Relaxed structures: YPd2Si2

The amount of Pt in YPd2Si2 was varied, by putting it in place of one Pd atom in cells of 45, 25 and 10 atoms. In each cell the atoms and the lattice relaxed.

YPd2Si2 (I4/mmm), relaxed in r2SCAN (our DFT code):
{"group": "I4/mmm", "cell": {"a": 4.131, "c": 9.941}, "sites": [["Pd", "4d", 0, 0.5, 0.25], ["Si", "4e", 0, 0, 0.3831], ["Y", "2a", 0, 0, 0]]}

YPd2Si2 (I4/mmm), relaxed in LDA (our DFT code):
{"group": "I4/mmm", "cell": {"a": 4.064, "c": 9.832}, "sites": [["Pd", "4d", 0, 0.5, 0.25], ["Si", "4e", 0, 0, 0.383], ["Y", "2a", 0, 0, 0]]}

YPd2Si2 (I4/mmm), relaxed in rSCAN (VASP):
{"group": "I4/mmm", "cell": {"a": 4.127, "c": 9.951}, "sites": [["Pd", "4d", 0, 0.5, 0.25], ["Si", "4e", 0, 0, 0.3836], ["Y", "2a", 0, 0, 0]]}

YPd2Si2 (I4/mmm), relaxed in HSE06 (our DFT code):
{"group": "I4/mmm", "cell": {"a": 4.142, "c": 9.861}, "sites": [["Pd", "4d", 0, 0.5, 0.25], ["Si", "4e", 0, 0, 0.3823], ["Y", "2a", 0, 0, 0]]}

YPd2Si2 (I4/mmm), relaxed in HSE12s (our DFT code):
{"group": "I4/mmm", "cell": {"a": 4.148, "c": 9.811}, "sites": [["Pd", "4d", 0, 0.5, 0.25], ["Si", "4e", 0, 0, 0.3818], ["Y", "2a", 0, 0, 0]]}

Pt substituting for Pd in YPd2Si2 (I4/mmm), 5.56% Pt, relaxed in r2SCAN (our DFT code):
{"group": "I-4m2", "cell": {"a": 12.407, "c": 9.923}, "sites": [["Pd", "2b", 0, 0, 0.5], ["Pd", "8g", 0.1668, 0.1668, 0.5], ["Pd", "8g", 0.167, 0.167, 0], ["Pd", "8i", 0, 0.3332, 0.0004], ["Pd", "8i", 0, 0.3332, 0.4994], ["Pt", "2a", 0, 0, 0], ["Si", "4f", 0, 0.5, 0.1331], ["Si", "8i", 0, 0.1662, 0.1327], ["Si", "8i", 0, 0.1664, 0.3671], ["Si", "16j", 0.1664, 0.3335, 0.6331], ["Y", "2d", 0, 0.5, 0.75], ["Y", "8h", 0.1668, 0.3332, 0.25], ["Y", "8i", 0, 0.1669, 0.7502]]}

Pt substituting for Pd in YPd2Si2 (I4/mmm), 5.56% Pt, relaxed in PBEsol (Quantum ESPRESSO):
{"group": "I-4m2", "cell": {"a": 12.3, "c": 9.9}, "sites": [["Pd", "2b", 0, 0, 0.5], ["Pd", "8g", 0.1667, 0.1667, 0], ["Pd", "8g", 0.167, 0.167, 0.5], ["Pd", "8i", 0, 0.3332, 0.0005], ["Pd", "8i", 0, 0.3333, 0.4996], ["Pt", "2a", 0, 0, 0], ["Si", "4f", 0, 0.5, 0.1333], ["Si", "8i", 0, 0.1664, 0.3672], ["Si", "8i", 0, 0.1665, 0.1334], ["Si", "16j", 0.1664, 0.3335, 0.8667], ["Y", "2d", 0, 0.5, 0.75], ["Y", "8h", 0.1668, 0.3332, 0.25], ["Y", "8i", 0, 0.1668, 0.7502]]}

Pt substituting for Pd in YPd2Si2 (I4/mmm), 5.56% Pt, relaxed in LDA (our DFT code):
{"group": "I-4m2", "cell": {"a": 12.202, "c": 9.826}, "sites": [["Pd", "2b", 0, 0, 0.5], ["Pd", "8g", 0.1666, 0.1666, 0], ["Pd", "8g", 0.1671, 0.1671, 0.5], ["Pd", "8i", 0, 0.3332, 0.0004], ["Pd", "8i", 0, 0.3334, 0.4997], ["Pt", "2a", 0, 0, 0], ["Si", "4f", 0, 0.5, 0.1332], ["Si", "8i", 0, 0.1665, 0.3676], ["Si", "8i", 0, 0.1669, 0.1335], ["Si", "16j", 0.1664, 0.3335, 0.8668], ["Y", "2d", 0, 0.5, 0.75], ["Y", "8h", 0.1668, 0.3332, 0.25], ["Y", "8i", 0, 0.1668, 0.7501]]}

Pt substituting for Pd in YPd2Si2 (I4/mmm), 5.56% Pt, relaxed in HSE06 (our DFT code):
{"group": "I-4m2", "cell": {"a": 12.424, "c": 9.864}, "sites": [["Pd", "2b", 0, 0, 0.5], ["Pd", "8g", 0.1666, 0.1666, 0], ["Pd", "8g", 0.167, 0.167, 0.5], ["Pd", "8i", 0, 0.3331, 0.0006], ["Pd", "8i", 0, 0.3334, 0.4995], ["Pt", "2a", 0, 0, 0], ["Si", "4f", 0, 0.5, 0.1325], ["Si", "8i", 0, 0.1661, 0.1324], ["Si", "8i", 0, 0.1665, 0.368], ["Si", "16j", 0.1663, 0.3335, 0.8675], ["Y", "2d", 0, 0.5, 0.75], ["Y", "8h", 0.1668, 0.3332, 0.25], ["Y", "8i", 0, 0.1668, 0.7501]]}

Pt substituting for Pd in YPd2Si2 (I4/mmm), 5.56% Pt, relaxed in HSE12s (our DFT code):
{"group": "I-4m2", "cell": {"a": 12.421, "c": 9.839}, "sites": [["Pd", "2b", 0, 0, 0.5], ["Pd", "8g", 0.1667, 0.1667, 0], ["Pd", "8g", 0.167, 0.167, 0.5], ["Pd", "8i", 0, 0.3331, 0.0006], ["Pd", "8i", 0, 0.3333, 0.4994], ["Pt", "2a", 0, 0, 0], ["Si", "4f", 0, 0.5, 0.1324], ["Si", "8i", 0, 0.1659, 0.1322], ["Si", "8i", 0, 0.1665, 0.368], ["Si", "16j", 0.1663, 0.3335, 0.8676], ["Y", "2d", 0, 0.5, 0.75], ["Y", "8h", 0.1668, 0.3332, 0.25], ["Y", "8i", 0, 0.1669, 0.7501]]}

Pt substituting for Pd in YPd2Si2 (I4/mmm), 10% Pt, relaxed in r2SCAN (our DFT code):
{"group": "I-4", "cell": {"a": 9.273, "c": 9.885}, "sites": [["Pd", "2a", 0, 0, 0], ["Pd", "8g", 0.1004, 0.3001, 0.9998], ["Pd", "8g", 0.1004, 0.301, 0.5007], ["Pt", "2b", 0, 0, 0.5], ["Si", "4f", 0, 0.5, 0.1324], ["Si", "8g", 0.0997, 0.8006, 0.8674], ["Si", "8g", 0.0998, 0.8007, 0.6316], ["Y", "2d", 0, 0.5, 0.75], ["Y", "8g", 0.0997, 0.7998, 0.2503]]}

Pt substituting for Pd in YPd2Si2 (I4/mmm), 10% Pt, relaxed in PBEsol (Quantum ESPRESSO):
{"group": "I-4", "cell": {"a": 9.177, "c": 9.885}, "sites": [["Pd", "2a", 0, 0, 0], ["Pd", "8g", 0.0999, 0.3002, 0.9997], ["Pd", "8g", 0.1002, 0.3003, 0.5005], ["Pt", "2b", 0, 0, 0.5], ["Si", "4f", 0, 0.5, 0.133], ["Si", "8g", 0.1, 0.8005, 0.8671], ["Si", "8g", 0.1001, 0.8001, 0.6326], ["Y", "2d", 0, 0.5, 0.75], ["Y", "8g", 0.0997, 0.8, 0.2503]]}

Pt substituting for Pd in YPd2Si2 (I4/mmm), 10% Pt, relaxed in LDA (our DFT code):
{"group": "I-4", "cell": {"a": 9.105, "c": 9.811}, "sites": [["Pd", "2a", 0, 0, 0], ["Pd", "8g", 0.0997, 0.3002, 0.9998], ["Pd", "8g", 0.1002, 0.3002, 0.5004], ["Pt", "2b", 0, 0, 0.5], ["Si", "4f", 0, 0.5, 0.1328], ["Si", "8g", 0.1001, 0.8005, 0.8674], ["Si", "8g", 0.1002, 0.7996, 0.6326], ["Y", "2d", 0, 0.5, 0.75], ["Y", "8g", 0.0997, 0.8, 0.2503]]}

Pt substituting for Pd in YPd2Si2 (I4/mmm), 10% Pt, relaxed in HSE06 (our DFT code):
{"group": "I-4", "cell": {"a": 9.298, "c": 9.805}, "sites": [["Pd", "2a", 0, 0, 0], ["Pd", "8g", 0.1001, 0.3007, 0.5007], ["Pd", "8g", 0.1008, 0.3003, 0.9997], ["Pt", "2b", 0, 0, 0.5], ["Si", "4f", 0, 0.5, 0.1316], ["Si", "8g", 0.0997, 0.8009, 0.631], ["Si", "8g", 0.0998, 0.8004, 0.8685], ["Y", "2d", 0, 0.5, 0.75], ["Y", "8g", 0.0996, 0.7999, 0.2502]]}

Pt substituting for Pd in YPd2Si2 (I4/mmm), 10% Pt, relaxed in HSE12s (our DFT code):
{"group": "I-4", "cell": {"a": 9.298, "c": 9.777}, "sites": [["Pd", "2a", 0, 0, 0], ["Pd", "8g", 0.1002, 0.3009, 0.5007], ["Pd", "8g", 0.1008, 0.3003, 0.9997], ["Pt", "2b", 0, 0, 0.5], ["Si", "4f", 0, 0.5, 0.1314], ["Si", "8g", 0.0995, 0.8011, 0.6308], ["Si", "8g", 0.0998, 0.8005, 0.8686], ["Y", "2d", 0, 0.5, 0.75], ["Y", "8g", 0.0997, 0.7998, 0.2502]]}

Pt substituting for Pd in YPd2Si2 (I4/mmm), 25% Pt, relaxed in r2SCAN (our DFT code):
10
Lattice="-2.0817 -2.0817 -4.9559 2.0817 2.0817 -4.9559 4.1155 -4.1155 0" pbc="T T T"
Si 2.06 -2.061 -8.749
Si 4.112 -4.113 -6.119
Y 2.06 -2.06 -4.956
Si 4.113 -4.112 -3.793
Pt 2.046 -4.127 -2.478
Pd -0.012 -2.07 -2.478
Pd 4.127 -2.046 -2.478
Pd 2.07 0.012 -2.478
Si 2.061 -2.06 -1.163
Y 4.113 -4.113 0

Pt substituting for Pd in YPd2Si2 (I4/mmm), 25% Pt, relaxed in PBEsol (Quantum ESPRESSO):
10
Lattice="-2.0516 -2.0516 -4.9614 2.0516 2.0516 -4.9614 4.0857 -4.0857 0" pbc="T T T"
Si 2.042 -2.044 -8.767
Si -0.001 -0.001 -6.117
Y 2.047 -2.047 -4.961
Si 0.001 0.001 -3.806
Pt 2.038 -4.09 -2.481
Pd -0.004 -2.047 -2.481
Pd 4.09 -2.038 -2.481
Pd 2.047 0.004 -2.481
Si 2.044 -2.042 -1.156
Y 4.082 -4.082 0

Pt substituting for Pd in YPd2Si2 (I4/mmm), 25% Pt, relaxed in LDA (our DFT code):
10
Lattice="-2.0333 -2.0333 -4.9313 2.0333 2.0333 -4.9313 4.0555 -4.0555 0" pbc="T T T"
Si 2.022 -2.029 -8.714
Si -0.001 -0.005 -6.079
Y 2.033 -2.033 -4.931
Si 0.005 0.001 -3.783
Pt 2.025 -4.058 -2.466
Pd -0.003 -2.03 -2.466
Pd 4.058 -2.025 -2.466
Pd 2.03 0.003 -2.466
Si 2.029 -2.022 -1.148
Y 4.051 -4.051 0

Pt substituting for Pd in YPd2Si2 (I4/mmm), 25% Pt, relaxed in rSCAN (VASP):
10
Lattice="-2.0783 -2.0783 -4.9617 2.0783 2.0783 -4.9617 4.1144 -4.1144 0" pbc="T T T"
Si 2.06 -2.06 -8.764
Si 4.111 -4.112 -6.121
Y 2.059 -2.059 -4.962
Si 4.112 -4.111 -3.803
Pt 2.047 -4.125 -2.481
Pd -0.011 -2.068 -2.481
Pd 4.125 -2.047 -2.481
Pd 2.068 0.011 -2.481
Si 2.06 -2.06 -1.159
Y 4.112 -4.112 0

Pt substituting for Pd in YPd2Si2 (I4/mmm), 25% Pt, relaxed in HSE06 (our DFT code):
10
Lattice="-2.0877 -2.0877 -4.928 2.0877 2.0877 -4.928 4.1129 -4.1129 0" pbc="T T T"
Si 2.06 -2.06 -8.695
Si 4.11 -4.109 -6.09
Y 2.06 -2.06 -4.928
Si 4.109 -4.11 -3.767
Pt 2.041 -4.128 -2.464
Pd -0.016 -2.072 -2.464
Pd 4.128 -2.041 -2.464
Pd 2.072 0.016 -2.464
Si 2.06 -2.06 -1.162
Y 4.11 -4.11 0

Pt substituting for Pd in YPd2Si2 (I4/mmm), 25% Pt, relaxed in HSE12s (our DFT code):
10
Lattice="-2.0872 -2.0872 -4.9145 2.0872 2.0872 -4.9145 4.1144 -4.1144 0" pbc="T T T"
Si 2.063 -2.061 -8.668
Si 4.111 -4.109 -6.075
Y 2.06 -2.06 -4.915
Si 4.109 -4.111 -3.754
Pt 2.042 -4.129 -2.457
Pd -0.015 -2.072 -2.457
Pd 4.129 -2.042 -2.457
Pd 2.072 0.015 -2.457
Si 2.061 -2.063 -1.161
Y 4.112 -4.112 0
